Relaxed structures: NbRh

In NbRh, one Nb atom in 16 was replaced by Ti, Hf or Ta. All runs used one cell of 32 atoms, in which the atoms and the lattice relaxed.

NbRh (P4/mmm), relaxed in r2SCAN+SOC:
{"group": "P4/mmm", "cell": {"a": 2.853, "c": 3.842}, "sites": [["Nb", "1a", 0, 0, 0], ["Rh", "1d", 0.5, 0.5, 0.5]]}

NbRh (P4/mmm), relaxed in HSE06:
{"group": "P4/mmm", "cell": {"a": 2.836, "c": 3.83}, "sites": [["Nb", "1a", 0, 0, 0], ["Rh", "1d", 0.5, 0.5, 0.5]]}

Ti substituting for Nb in NbRh (P4/mmm), 1 in 16, relaxed in r2SCAN:
{"group": "I4/mmm", "cell": {"a": 8.085, "c": 15.263}, "sites": [["Nb", "2b", 0, 0, 0.5], ["Nb", "4c", 0, 0.5, 0], ["Nb", "4d", 0, 0.5, 0.25], ["Nb", "4e", 0, 0, 0.2478], ["Nb", "8f", 0.25, 0.25, 0.25], ["Nb", "8h", 0.2429, 0.2429, 0.5], ["Rh", "16n", 0, 0.2481, 0.1208], ["Rh", "16n", 0, 0.2501, 0.3735], ["Ti", "2a", 0, 0, 0]]}

Ti substituting for Nb in NbRh (P4/mmm), 1 in 16, relaxed in PBEsol:
{"group": "I4/mmm", "cell": {"a": 8.018, "c": 15.214}, "sites": [["Nb", "2b", 0, 0, 0.5], ["Nb", "4c", 0, 0.5, 0], ["Nb", "4d", 0, 0.5, 0.25], ["Nb", "4e", 0, 0, 0.2484], ["Nb", "8f", 0.25, 0.25, 0.25], ["Nb", "8h", 0.2448, 0.2448, 0.5], ["Rh", "16n", 0, 0.2485, 0.122], ["Rh", "16n", 0, 0.2499, 0.3739], ["Ti", "2a", 0, 0, 0]]}

Ti substituting for Nb in NbRh (P4/mmm), 1 in 16, relaxed in r2SCAN+SOC:
{"group": "I4/mmm", "cell": {"a": 8.086, "c": 15.261}, "sites": [["Nb", "2b", 0, 0, 0.5], ["Nb", "4c", 0, 0.5, 0], ["Nb", "4d", 0, 0.5, 0.25], ["Nb", "4e", 0, 0, 0.2476], ["Nb", "8f", 0.25, 0.25, 0.25], ["Nb", "8h", 0.2426, 0.2426, 0.5], ["Rh", "16n", 0, 0.2482, 0.1206], ["Rh", "16n", 0, 0.25, 0.3734], ["Ti", "2a", 0, 0, 0]]}

Ti substituting for Nb in NbRh (P4/mmm), 1 in 16, relaxed in HSE06:
{"group": "I4/mmm", "cell": {"a": 8.055, "c": 15.162}, "sites": [["Nb", "2b", 0, 0, 0.5], ["Nb", "4c", 0, 0.5, 0], ["Nb", "4d", 0, 0.5, 0.25], ["Nb", "4e", 0, 0, 0.2459], ["Nb", "8f", 0.25, 0.25, 0.25], ["Nb", "8h", 0.2383, 0.2383, 0.5], ["Rh", "16n", 0, 0.2479, 0.1178], ["Rh", "16n", 0, 0.2499, 0.3728], ["Ti", "2a", 0, 0, 0]]}

Hf substituting for Nb in NbRh (P4/mmm), 1 in 16, relaxed in r2SCAN:
{"group": "I4/mmm", "cell": {"a": 8.114, "c": 15.294}, "sites": [["Hf", "2a", 0, 0, 0], ["Nb", "2b", 0, 0, 0.5], ["Nb", "4c", 0, 0.5, 0], ["Nb", "4d", 0, 0.5, 0.25], ["Nb", "4e", 0, 0, 0.2465], ["Nb", "8f", 0.25, 0.25, 0.25], ["Nb", "8h", 0.2372, 0.2372, 0.5], ["Rh", "16n", 0, 0.2496, 0.3723], ["Rh", "16n", 0, 0.2519, 0.1221]]}

Hf substituting for Nb in NbRh (P4/mmm), 1 in 16, relaxed in PBEsol:
{"group": "I4/mmm", "cell": {"a": 8.048, "c": 15.243}, "sites": [["Hf", "2a", 0, 0, 0], ["Nb", "2b", 0, 0, 0.5], ["Nb", "4c", 0, 0.5, 0], ["Nb", "4d", 0, 0.5, 0.25], ["Nb", "4e", 0, 0, 0.247], ["Nb", "8f", 0.25, 0.25, 0.25], ["Nb", "8h", 0.2387, 0.2387, 0.5], ["Rh", "16n", 0, 0.2495, 0.3728], ["Rh", "16n", 0, 0.2521, 0.123]]}

Hf substituting for Nb in NbRh (P4/mmm), 1 in 16, relaxed in r2SCAN+SOC:
{"group": "I4/mmm", "cell": {"a": 8.114, "c": 15.295}, "sites": [["Hf", "2a", 0, 0, 0], ["Nb", "2b", 0, 0, 0.5], ["Nb", "4c", 0, 0.5, 0], ["Nb", "4d", 0, 0.5, 0.25], ["Nb", "4e", 0, 0, 0.2465], ["Nb", "8f", 0.25, 0.25, 0.25], ["Nb", "8h", 0.2372, 0.2372, 0.5], ["Rh", "16n", 0, 0.2495, 0.3723], ["Rh", "16n", 0, 0.2519, 0.122]]}

Hf substituting for Nb in NbRh (P4/mmm), 1 in 16, relaxed in HSE06:
{"group": "I4/mmm", "cell": {"a": 8.077, "c": 15.229}, "sites": [["Hf", "2a", 0, 0, 0], ["Nb", "2b", 0, 0, 0.5], ["Nb", "4c", 0, 0.5, 0], ["Nb", "4d", 0, 0.5, 0.25], ["Nb", "4e", 0, 0, 0.2458], ["Nb", "8f", 0.25, 0.25, 0.25], ["Nb", "8h", 0.2344, 0.2344, 0.5], ["Rh", "16n", 0, 0.2495, 0.3721], ["Rh", "16n", 0, 0.2521, 0.1206]]}

Ta substituting for Nb in NbRh (P4/mmm), 1 in 16, relaxed in r2SCAN:
{"group": "I4/mmm", "cell": {"a": 8.077, "c": 15.342}, "sites": [["Nb", "2b", 0, 0, 0.5], ["Nb", "4c", 0, 0.5, 0], ["Nb", "4d", 0, 0.5, 0.25], ["Nb", "4e", 0, 0, 0.2492], ["Nb", "8f", 0.25, 0.25, 0.25], ["Nb", "8h", 0.2423, 0.2423, 0.5], ["Rh", "16n", 0, 0.2488, 0.1219], ["Rh", "16n", 0, 0.2506, 0.3734], ["Ta", "2a", 0, 0, 0]]}

Ta substituting for Nb in NbRh (P4/mmm), 1 in 16, relaxed in PBEsol:
{"group": "I4/mmm", "cell": {"a": 8.014, "c": 15.283}, "sites": [["Nb", "2b", 0, 0, 0.5], ["Nb", "4c", 0, 0.5, 0], ["Nb", "4d", 0, 0.5, 0.25], ["Nb", "4e", 0, 0, 0.2495], ["Nb", "8f", 0.25, 0.25, 0.25], ["Nb", "8h", 0.2445, 0.2445, 0.5], ["Rh", "16n", 0, 0.2492, 0.123], ["Rh", "16n", 0, 0.2504, 0.3738], ["Ta", "2a", 0, 0, 0]]}

Ta substituting for Nb in NbRh (P4/mmm), 1 in 16, relaxed in r2SCAN+SOC:
{"group": "I4/mmm", "cell": {"a": 8.077, "c": 15.345}, "sites": [["Nb", "2b", 0, 0, 0.5], ["Nb", "4c", 0, 0.5, 0], ["Nb", "4d", 0, 0.5, 0.25], ["Nb", "4e", 0, 0, 0.249], ["Nb", "8f", 0.25, 0.25, 0.25], ["Nb", "8h", 0.2422, 0.2422, 0.5], ["Rh", "16n", 0, 0.2488, 0.1218], ["Rh", "16n", 0, 0.2505, 0.3733], ["Ta", "2a", 0, 0, 0]]}

Ta substituting for Nb in NbRh (P4/mmm), 1 in 16, relaxed in HSE06:
{"group": "I4/mmm", "cell": {"a": 8.04, "c": 15.269}, "sites": [["Nb", "2b", 0, 0, 0.5], ["Nb", "4c", 0, 0.5, 0], ["Nb", "4d", 0, 0.5, 0.25], ["Nb", "4e", 0, 0, 0.2481], ["Nb", "8f", 0.25, 0.25, 0.25], ["Nb", "8h", 0.2386, 0.2386, 0.5], ["Rh", "16n", 0, 0.2489, 0.12], ["Rh", "16n", 0, 0.2505, 0.3729], ["Ta", "2a", 0, 0, 0]]}
